Relaxed structures: La2NP

In strained La2NP, one N atom in 7 was replaced by C or O. All runs used one cell of 28 atoms, in which the atoms and the lattice normal to the strained plane relaxed.

La2NP (R-3m), under +1% of biaxial strain in the (0001) plane ({111} on the underlying cubic axes), relaxed in PBE:
{"group": "R-3m", "cell": {"a": 4.025, "c": 19.774}, "sites": [["La", "6c", 0, 0, 0.2598], ["N", "3a", 0, 0, 0], ["P", "3b", 0, 0, 0.5]]}

C substituting for N in La2NP (R-3m), under +1% of biaxial strain in the (0001) plane ({111} on the underlying cubic axes), 1 in 7, relaxed in PBE:
{"group": "R-3", "cell": {"a": 10.648, "c": 19.875}, "sites": [["C", "3a", 0, 0, 0], ["La", "6c", 0, 0, 0.2601], ["La", "18f", 0.0453, 0.2342, 0.4064], ["La", "18f", 0.0475, 0.2416, 0.9257], ["N", "18f", 0.0501, 0.2315, 0.6645], ["P", "3b", 0, 0, 0.5], ["P", "18f", 0.0473, 0.2382, 0.1664]]}

O substituting for N in La2NP (R-3m), under +1% of biaxial strain in the (0001) plane ({111} on the underlying cubic axes), 1 in 7, relaxed in PBE:
{"group": "R-3", "cell": {"a": 10.648, "c": 19.69}, "sites": [["La", "6c", 0, 0, 0.2594], ["La", "18f", 0.0436, 0.2367, 0.4074], ["La", "18f", 0.0481, 0.2421, 0.9262], ["N", "18f", 0.0576, 0.2454, 0.6662], ["O", "3a", 0, 0, 0], ["P", "3b", 0, 0, 0.5], ["P", "18f", 0.0476, 0.2372, 0.1669]]}
